Relaxed structures: Fe

In pure Fe, a fraction x of the Fe atoms was replaced by Co. Every composition used one cell of 8 atoms, and the atoms and the lattice relaxed.

FeCo3 (Pm-3m), spin-polarized, relaxed in PBEsol:
{"group": "Pm-3m", "cell": {"a": 3.491}, "sites": [["Co", "3d", 0, 0, 0.5], ["Fe", "1b", 0.5, 0.5, 0.5]]}
